Computed properties of KAgZnSeS (P-1)

KAgZnSeS was derived from KAgCdSe2 (P2/c) by replacing 50% of the Se by S in an ordered pattern, then replacing Cd by Zn.

The geometry is from r2SCAN (our DFT code, 500 eV cutoff) under symmetry constraints. Single-point runs followed with the hybrid HSE06 (VASP). Values from PBEsol (our DFT code) follow a separate relaxation.

Computing times, on virtual CPUs of a shared AMD EPYC server
Method | k-points | One run
r2SCAN (our DFT code) | 4×5×4 | 1.9 min on 1 CPU
PBEsol (our DFT code) | 4×5×4 | 58 s on 1 CPU
r2SCAN+D3(BJ) (our DFT code) | 4×5×4 | 55 s on 1 CPU
DD-r2SCANH (VASP) | 2×3×2 | not given
HSE06 (VASP) | 2×3×2 | not given
One run is the wall time to compute the 10-atom cell from scratch, at fixed geometry with those k-points, plus any analysis of its bands, orbitals and charges, which differs between methods. One run of DD-r2SCANH (VASP) leaves out the run for its permittivity.

The cell's proportions changed by 53% as it relaxed. To within 0.02 Å, the relaxed crystal has the higher symmetry C2/m. In a test of crystals so near a higher symmetry, about one in twenty had stopped over 1 meV per atom short of its minimum. The formation energy's elemental references include the S8 molecule.

The crystal is triclinic (P-1). Its primitive cell in fractional coordinates:
a, b, c = 7.401, 6.565, 5.815 Å; α, β, γ = 90°, 113.12°, 97.97°
K 0.0317 0.2281 0.2657
K 0.9683 0.7719 0.7343
S 0.2996 0.1689 0.8999
S 0.7004 0.8311 0.1001
Se 0.7292 0.2359 0.6146
Se 0.2708 0.7641 0.3854
Ag 0.5 0.5 0
Ag 0.5 0.5 0.5
Zn 0.5 0 0.246
Zn 0.5 0 0.754

Property | Method and value
Band gap (eV) | r2SCAN gives 2.01, HSE06 gives 2.57, PBEsol gives 1.52
Formation energy (eV/atom) | r2SCAN gives −0.854, PBEsol gives −0.690
Volume per atom (Å³) | r2SCAN gives 25.69, PBEsol gives 24.81
Mean static permittivity | r2SCAN gives 12.3
Bulk modulus (GPa) | PBEsol gives 24
Harmonic-mean electron mass (m_e) | r2SCAN gives 0.316, PBEsol gives 0.289

In r2SCAN the gap is direct. The hybrid DD-r2SCANH in the program VASP disagrees on the band gap, giving 3.24 eV. The hybrid HSE06 in our DFT code has no result, as it relaxes the crystal to another structure.

At 0 K, r2SCAN finds no imaginary vibration at the zone centre, though PBEsol finds a vibration that is very soft or unstable.